Relaxed structures: Ga8Te3Se3S2

One point defect at a time was put into Ga8Te3Se3S2: S vacancy (site 1 of 2); Te vacancy (site 2 of 3). The perfect cell has 32 atoms. Its lattice was held, and the atoms relaxed.

A neutral S vacancy (site 1 of 2) in Ga8Te3Se3S2 (Pm), 32-atom cell, relaxed in PBE+D3(BJ) (GPAW):
31
Lattice="-6.6425 3.8654 0.0933 6.6425 3.8654 -0.0933 0.2352 -3.8654 -16.1397" pbc="T T T"
Ga 0.69 -0.503 -15.101
Ga -5.953 0.503 -15.008
Ga 3.641 1.933 -14.929
Ga -2.767 1.933 -14.582
S -0.772 -1.933 -13.857
Se 2.536 0.069 -13.639
Se -4.106 -0.069 -13.546
Te 1.178 -1.933 -10.703
Te 1.146 1.933 -10.696
Se -2.139 0.001 -10.44
Se -2.139 3.864 -10.44
Ga 5.581 1.933 -9.39
Ga 2.334 0.003 -9.347
Ga -1.078 1.933 -9.271
Ga 2.334 3.863 -9.347
Ga 2.358 -0.005 -6.906
Ga 5.613 1.933 -6.941
Ga 2.358 3.871 -6.906
Ga -1.037 1.933 -6.825
Se -2.092 -0.008 -5.675
Se -2.092 3.874 -5.675
Te 1.258 1.933 -5.5
Te -5.397 1.933 -5.397
Te -1.197 1.933 -2.586
Te -1.422 5.798 -2.376
S 2.132 3.912 -2.27
S -4.51 3.818 -2.177
Ga -0.008 -0.037 -1.296
Ga -0.008 3.903 -1.296
Ga -3.453 1.933 -1.158
Ga 2.83 1.933 -0.982

A neutral Te vacancy (site 2 of 3) in Ga8Te3Se3S2 (Pm), 32-atom cell, relaxed in PBE+D3(BJ) (GPAW):
31
Lattice="-6.6425 3.8654 0.0933 6.6425 3.8654 -0.0933 0.2352 -3.8654 -16.1397" pbc="T T T"
Ga 0.238 0 -14.864
Ga 3.588 1.933 -14.916
Ga 0.238 3.865 -14.864
Ga -3.039 1.933 -14.835
S -0.851 -1.933 -13.881
S -0.841 1.933 -13.871
Se 2.5 -0.006 -13.743
Se -4.143 0.006 -13.65
Te 1.179 -1.933 -10.711
Te 1.287 1.933 -10.564
Se -2.137 0.058 -10.498
Se -2.137 3.808 -10.498
Ga 5.539 1.933 -9.545
Ga -1.023 1.933 -9.298
Ga 2.404 -0.068 -9.24
Ga 2.404 3.933 -9.24
Ga 5.024 1.933 -7.127
Ga -0.93 1.933 -6.85
Ga 2.32 4.354 -6.771
Ga -4.323 3.377 -6.677
Se -2.041 0.038 -5.627
Te 1.38 1.933 -5.62
Se -2.041 3.827 -5.627
Te -1.086 5.798 -2.555
Te -1.112 1.933 -2.532
S 2.208 3.87 -2.214
S -4.435 3.861 -2.121
Ga 3.275 1.933 -1.255
Ga 0.076 -0.001 -1.18
Ga 0.076 3.866 -1.18
Ga -3.379 1.933 -1.136
